Relaxed structures: Li

One point defect at a time was put into pure Li: Li vacancy (site 1 of 2); Li vacancy (site 2 of 2). The perfect cell has 48 atoms. Its lattice was held, and the atoms relaxed.

A neutral Li vacancy (site 1 of 2) in Li (R-3m), 48-atom cell, relaxed in PBEsol (VASP):
{"group": "R3m", "cell": {"a": 12.23, "c": 22.299}, "sites": [["Li", "3a", 0, 0, 0.4993], ["Li", "3a", 0, 0, 0.7221], ["Li", "9b", 0.0041, 0.502, 0.4982], ["Li", "9b", 0.0046, 0.5023, 0.7245], ["Li", "9b", 0.0819, 0.1637, 0.1701], ["Li", "9b", 0.0824, 0.1648, 0.3874], ["Li", "9b", 0.0834, 0.1668, 0.9447], ["Li", "9b", 0.1658, 0.0829, 0.8329], ["Li", "9b", 0.1661, 0.0831, 0.0574], ["Li", "9b", 0.167, 0.334, 0.611], ["Li", "9b", 0.1674, 0.0837, 0.6103], ["Li", "18c", 0.083, 0.416, 0.1663], ["Li", "18c", 0.0839, 0.416, 0.3877], ["Li", "18c", 0.0857, 0.4174, 0.9446]]}

A neutral Li vacancy (site 2 of 2) in Li (R-3m), 48-atom cell, relaxed in PBEsol (VASP):
{"group": "R-3m", "cell": {"a": 12.23, "c": 22.299}, "sites": [["Li", "6c", 0, 0, 0.2217], ["Li", "9e", 0, 0.5, 0], ["Li", "18f", 0, 0.2487, 0], ["Li", "18h", 0.0036, 0.5018, 0.2208], ["Li", "18h", 0.0822, 0.1645, 0.8908], ["Li", "18h", 0.0828, 0.1656, 0.444], ["Li", "18h", 0.0836, 0.1672, 0.6669], ["Li", "36i", 0.0008, 0.2503, 0.7781]]}
